Relaxed structures: C2H12B2N2

In C2H12B2N2, every B atom was replaced by Al, Ga, In or Tl. Each began in the structure of C2H12B2N2, and the atoms and the lattice relaxed within its symmetry.

C2H12B2N2 (P21/c), relaxed in r2SCAN+D3(BJ) (doubtful):
{"group": "P2_1/c", "cell": {"a": 4.487, "b": 6.678, "c": 9.644, "beta": 116.96}, "sites": [["B", "4e", 0.4349, 0.546, 0.834], ["C", "4e", 0.4486, 0.7184, 0.9534], ["H", "4e", 0.0891, 0.1485, 0.367], ["H", "4e", 0.2044, 0.7495, 0.9484], ["H", "4e", 0.235, 0.5847, 0.7003], ["H", "4e", 0.2876, 0.018, 0.6577], ["H", "4e", 0.3243, 0.2279, 0.8082], ["H", "4e", 0.4592, 0.1408, 0.0701], ["N", "4e", 0.3281, 0.1601, 0.3811]]}

C2H12B2N2 (P21/c), relaxed in rVV10:
{"group": "P2_1/c", "cell": {"a": 4.484, "b": 6.688, "c": 9.721, "beta": 116.78}, "sites": [["B", "4e", 0.4353, 0.547, 0.8339], ["C", "4e", 0.4507, 0.7202, 0.9533], ["H", "4e", 0.0849, 0.1485, 0.3667], ["H", "4e", 0.2051, 0.7471, 0.4483], ["H", "4e", 0.2339, 0.5855, 0.7011], ["H", "4e", 0.2871, 0.0183, 0.6592], ["H", "4e", 0.3228, 0.2265, 0.8084], ["H", "4e", 0.4536, 0.1387, 0.0693], ["N", "4e", 0.3266, 0.1604, 0.3811]]}

C2H12B2N2 (P21/c), relaxed in r2SCAN+D4+SOC:
{"group": "P2_1/c", "cell": {"a": 4.507, "b": 6.712, "c": 9.656, "beta": 117.04}, "sites": [["B", "4e", 0.4348, 0.546, 0.834], ["C", "4e", 0.4478, 0.7173, 0.9535], ["H", "4e", 0.0911, 0.1483, 0.3669], ["H", "4e", 0.2044, 0.7474, 0.9484], ["H", "4e", 0.2353, 0.5846, 0.7003], ["H", "4e", 0.2886, 0.0186, 0.6576], ["H", "4e", 0.3257, 0.2293, 0.8082], ["H", "4e", 0.4616, 0.1421, 0.07], ["N", "4e", 0.3292, 0.1594, 0.381]]}

C2H12Al2N2 (P21/c), relaxed in r2SCAN+D3(BJ) (doubtful):
{"group": "P2_1/c", "cell": {"a": 4.859, "b": 7.008, "c": 11.054, "beta": 115.7}, "sites": [["Al", "4e", 0.2195, 0.5327, 0.8315], ["C", "4e", 0.4645, 0.7381, 0.958], ["H", "4e", 0.1027, 0.5035, 0.1623], ["H", "4e", 0.1651, 0.5644, 0.6789], ["H", "4e", 0.3205, 0.2367, 0.0488], ["H", "4e", 0.3365, 0.628, 0.4287], ["H", "4e", 0.3475, 0.6871, 0.1151], ["H", "4e", 0.3522, 0.1811, 0.8399], ["N", "4e", 0.4558, 0.2017, 0.3963]]}

C2H12Al2N2 (P21/c), relaxed in rVV10:
{"group": "P2_1/c", "cell": {"a": 4.911, "b": 7.095, "c": 10.853, "beta": 115.45}, "sites": [["Al", "4e", 0.2132, 0.5371, 0.828], ["C", "4e", 0.4572, 0.7398, 0.9589], ["H", "4e", 0.1064, 0.5017, 0.1653], ["H", "4e", 0.1591, 0.5694, 0.6721], ["H", "4e", 0.3273, 0.6278, 0.4336], ["H", "4e", 0.3328, 0.2308, 0.0509], ["H", "4e", 0.3509, 0.1877, 0.8324], ["H", "4e", 0.3529, 0.6783, 0.1225], ["N", "4e", 0.4536, 0.1963, 0.3916]]}

C2H12Al2N2 (P21/c), relaxed in r2SCAN+D4+SOC:
{"group": "P2_1/c", "cell": {"a": 4.871, "b": 7.027, "c": 11.119, "beta": 115.74}, "sites": [["Al", "4e", 0.22, 0.533, 0.8322], ["C", "4e", 0.4641, 0.7376, 0.9586], ["H", "4e", 0.1021, 0.5035, 0.1623], ["H", "4e", 0.1674, 0.5653, 0.6806], ["H", "4e", 0.3213, 0.237, 0.0481], ["H", "4e", 0.3363, 0.6288, 0.4295], ["H", "4e", 0.3475, 0.6859, 0.1147], ["H", "4e", 0.353, 0.1825, 0.8403], ["N", "4e", 0.4562, 0.2008, 0.3966]]}

C2H12Ga2N2 (P21/c), relaxed in rVV10:
{"group": "P2_1/c", "cell": {"a": 4.949, "b": 7.174, "c": 10.671, "beta": 115.87}, "sites": [["C", "4e", 0.464, 0.7419, 0.9567], ["Ga", "4e", 0.2071, 0.5451, 0.8218], ["H", "4e", 0.0934, 0.5004, 0.1627], ["H", "4e", 0.1554, 0.5607, 0.665], ["H", "4e", 0.3235, 0.2393, 0.051], ["H", "4e", 0.3437, 0.6243, 0.4298], ["H", "4e", 0.3445, 0.6738, 0.1163], ["H", "4e", 0.358, 0.1936, 0.8303], ["N", "4e", 0.4605, 0.1948, 0.3942]]}

C2H12Ga2N2 (P21/c), relaxed in r2SCAN+D4+SOC:
{"group": "P2_1/c", "cell": {"a": 4.932, "b": 7.093, "c": 10.845, "beta": 116.4}, "sites": [["C", "4e", 0.4698, 0.7394, 0.9562], ["Ga", "4e", 0.2141, 0.5419, 0.825], ["H", "4e", 0.0855, 0.5006, 0.1613], ["H", "4e", 0.164, 0.5585, 0.6726], ["H", "4e", 0.3146, 0.2446, 0.0482], ["H", "4e", 0.3419, 0.6788, 0.11], ["H", "4e", 0.3525, 0.6253, 0.427], ["H", "4e", 0.3583, 0.1909, 0.836], ["N", "4e", 0.4612, 0.1966, 0.3978]]}

C2H12In2N2 (P21/c), relaxed in r2SCAN+D3(BJ) (doubtful):
{"group": "P2_1/c", "cell": {"a": 5.017, "b": 7.243, "c": 11.682, "beta": 114.94}, "sites": [["C", "4e", 0.4373, 0.748, 0.4578], ["H", "4e", 0.1368, 0.194, 0.4115], ["H", "4e", 0.1628, 0.5356, 0.6683], ["H", "4e", 0.2119, 0.5133, 0.1634], ["H", "4e", 0.223, 0.7386, 0.4604], ["H", "4e", 0.3083, 0.1706, 0.856], ["H", "4e", 0.4806, 0.6153, 0.4247], ["In", "4e", 0.4325, 0.5394, 0.8226], ["N", "4e", 0.3375, 0.216, 0.4117]]}

C2H12In2N2 (P21/c), relaxed in rVV10:
{"group": "P2_1/c", "cell": {"a": 5.062, "b": 7.293, "c": 11.473, "beta": 114.34}, "sites": [["C", "4e", 0.4688, 0.7447, 0.4564], ["H", "4e", 0.1236, 0.5149, 0.1619], ["H", "4e", 0.1606, 0.5358, 0.6608], ["H", "4e", 0.3207, 0.2326, 0.0493], ["H", "4e", 0.3282, 0.6927, 0.0997], ["H", "4e", 0.3544, 0.6135, 0.4259], ["H", "4e", 0.3934, 0.17, 0.8511], ["In", "4e", 0.2016, 0.5408, 0.8209], ["N", "4e", 0.4788, 0.2165, 0.4075]]}

C2H12In2N2 (P21/c), relaxed in r2SCAN+D4+SOC:
{"group": "P2_1/c", "cell": {"a": 5.041, "b": 7.265, "c": 11.73, "beta": 115.01}, "sites": [["C", "4e", 0.4383, 0.7489, 0.458], ["H", "4e", 0.1378, 0.1937, 0.4112], ["H", "4e", 0.1637, 0.5364, 0.6697], ["H", "4e", 0.2134, 0.5136, 0.1632], ["H", "4e", 0.2247, 0.7396, 0.4603], ["H", "4e", 0.3095, 0.1717, 0.8562], ["H", "4e", 0.4814, 0.6165, 0.4252], ["In", "4e", 0.4333, 0.5394, 0.8232], ["N", "4e", 0.3379, 0.2152, 0.4117]]}

C2H12Tl2N2 (P21/c), relaxed in r2SCAN+D3(BJ) (doubtful):
{"group": "P2_1/c", "cell": {"a": 5.105, "b": 7.328, "c": 11.455, "beta": 114.41}, "sites": [["C", "4e", 0.4246, 0.7451, 0.4582], ["H", "4e", 0.1429, 0.5123, 0.6565], ["H", "4e", 0.1499, 0.1874, 0.4315], ["H", "4e", 0.2245, 0.7497, 0.4706], ["H", "4e", 0.2337, 0.5087, 0.1645], ["H", "4e", 0.2825, 0.177, 0.8585], ["H", "4e", 0.4453, 0.6107, 0.4221], ["N", "4e", 0.3319, 0.2137, 0.4189], ["Tl", "4e", 0.4062, 0.5544, 0.809]]}

C2H12Tl2N2 (P21/c), relaxed in rVV10:
{"group": "P2_1/c", "cell": {"a": 5.11, "b": 7.388, "c": 11.559, "beta": 116.14}, "sites": [["C", "4e", 0.4317, 0.7412, 0.4571], ["H", "4e", 0.1387, 0.1848, 0.4214], ["H", "4e", 0.1441, 0.5126, 0.649], ["H", "4e", 0.218, 0.5118, 0.163], ["H", "4e", 0.2229, 0.7418, 0.4626], ["H", "4e", 0.278, 0.176, 0.8538], ["H", "4e", 0.4631, 0.6089, 0.4221], ["N", "4e", 0.3282, 0.2145, 0.4149], ["Tl", "4e", 0.4134, 0.555, 0.8075]]}

C2H12Tl2N2 (P21/c), relaxed in r2SCAN+D4+SOC:
{"group": "P2_1/c", "cell": {"a": 5.136, "b": 7.355, "c": 11.489, "beta": 114.71}, "sites": [["C", "4e", 0.4258, 0.7464, 0.4579], ["H", "4e", 0.144, 0.5152, 0.6586], ["H", "4e", 0.1506, 0.1873, 0.4296], ["H", "4e", 0.2259, 0.7493, 0.9691], ["H", "4e", 0.236, 0.5083, 0.1641], ["H", "4e", 0.2858, 0.1784, 0.858], ["H", "4e", 0.4473, 0.6125, 0.4221], ["N", "4e", 0.333, 0.2129, 0.4183], ["Tl", "4e", 0.4091, 0.5541, 0.8098]]}
